Computed properties of H2Cd2O2BrCl (P3m1)

H2Cd2O2BrCl was derived from HCdOCl (P63mc) by making a 1 + 1 superlattice of Cl and Br (0001) planes.

Method
The geometry is from PBEsol (our DFT code, 420 eV cutoff) under symmetry constraints. Single-point runs followed with G0W0@PBE (VASP) and r2SCAN (GPAW). Values from the machine-learned potential SevenNet-l3i5 follow a separate relaxation.

Computing times, on virtual CPUs of a shared Intel Xeon (Granite Rapids) server
Method | k-points | One run
PBEsol (our DFT code) | 8×8×3 | not given
r2SCAN (GPAW) | 8×8×3 | 4.4 min on 2 CPUs
HSE06@PBE (GPAW) | 5×5×2 | 2.8 min on 2 CPUs
G0W0@PBE (VASP) | 4×4×1 | not given
SevenNet-l3i5 | n/a | under 1 s on 1 CPU
One run is the wall time to compute the 8-atom cell from scratch, at fixed geometry with those k-points, plus any analysis of its bands, orbitals and charges, which differs between methods.

The G0W0@PBE gap is rough, as its k-mesh is coarse. The formation energy's elemental references include the Br2 molecule.

Structure
The crystal is trigonal (P3m1). Its primitive cell in extended XYZ format, in Å:
8
Lattice="3.6969 0 0 -1.8485 3.2016 0 0 0 10.3977" pbc="T T T"
H 0 0 3.396
H 0 0 8.442
O 0 0 4.38
O 0 0 9.424
Br 0 2.134 1.65
Cl 1.848 1.067 6.824
Cd 0 2.134 5.158
Cd 1.848 1.067 10.21

Properties
Property | Method and value
Band gap (eV) | PBEsol gives 1.59, G0W0@PBE gives 3.50, r2SCAN gives 2.28
Formation energy (eV/atom) | PBEsol gives −1.114, SevenNet-l3i5 gives −1.053
Volume per atom (Å³) | PBEsol gives 15.38, SevenNet-l3i5 gives 16.58
Bulk modulus (GPa) | PBEsol gives 41, SevenNet-l3i5 gives 32
Harmonic-mean electron mass (m_e) | PBEsol gives 0.270
Harmonic-mean hole mass (m_e) | PBEsol gives 0.84
Shear modulus (GPa) | PBEsol gives 14, SevenNet-l3i5 gives 7

In PBEsol the gap is direct; the valence edge is mainly Br p.

Stability
At 0 K, PBEsol finds no imaginary vibration at the zone centre.